Crystal record: TmFeGe3 (Pm-3m)

The starting structure is that of TbOsGa3 (Pm-3m), with Tb replaced by Tm, Os replaced by Fe, and Ga replaced by Ge.

VASP relaxed the atoms and the lattice in PBE, with PBE PAW potentials (Fe_pv, Ge_d, Tm_3), a 520 eV cutoff, Gaussian smearing of 0.1 eV and 4×4×4 k-points along the computed cell's own vectors. The spins are collinear and spin–orbit coupling is left out, so no moment has an orbital part. An atom's moment is the part within a sphere round it, so the atoms' moments needn't add up to the cell's.

Computing times, on virtual CPUs of a shared Intel Xeon server
Method | k-points | Work | Runs | Total CPU time
PBE (VASP) | 4×4×4 | 1 cell of 15 atoms, relaxed | 3 | 72 min
A total includes any relaxation, mostly from another method's geometry, and further runs for band edges, spin states, other properties or references, whose cells and meshes can differ.

A machine-learned potential finds that the relaxed structure, once disturbed, distorts and gains about 21 meV per atom or more. The 4f electrons of Tm are frozen in the core, as in Tm³⁺, so no computed moment includes theirs. By Hund's rules the free ion has 7 μB, from spin and orbit together, and a crystal's field can lower that. The PBE formation energy is against the pure elements, each relaxed by the same method, and has no fitted corrections. In a test on known compounds, such values lay typically 0.05 eV per atom from measured enthalpies, and over 0.18 in one case of ten. It doesn't show whether the crystal is stable against other compounds.

Property | Method and value
Net spin moment of the 15-atom cell, without the 4f electrons of Tm | PBE gives 0.17 μB
Formation energy | PBE gives −0.276 eV/atom
Volume | PBE gives 16.71 Å³ per atom

In PBE the state given has no atom with a moment of 0.1 μB or more, and no gap or one of under 0.1 eV. Its spins started with sizes of 3 μB on Fe. The crystal was first relaxed from a start with parallel spins, and one other pattern of signs was then tried at that geometry. That ended with much the same moments as the first. An order that wasn't tried may lie lower. The relaxation kept the symmetry of the atoms and their starting spins. Any distortions of under 0.02 Å were then averaged out.

The crystal is cubic, Pm-3m (No. 221), with a = 6.305 Å. These and the sites are of the conventional cell, and the computed one has 15 atoms.

Element | Site | Position | Spin moment in PBE, without the 4f electrons of Tm (μB)
Fe | 3c | 0, 1/2, 1/2 | 0.07
Ge | 1a | 0, 0, 0 | 0.00
Ge | 8g | 0.2858, 0.2858, 0.2858 | 0.00
Tm | 3d | 0, 0, 1/2 | 0.00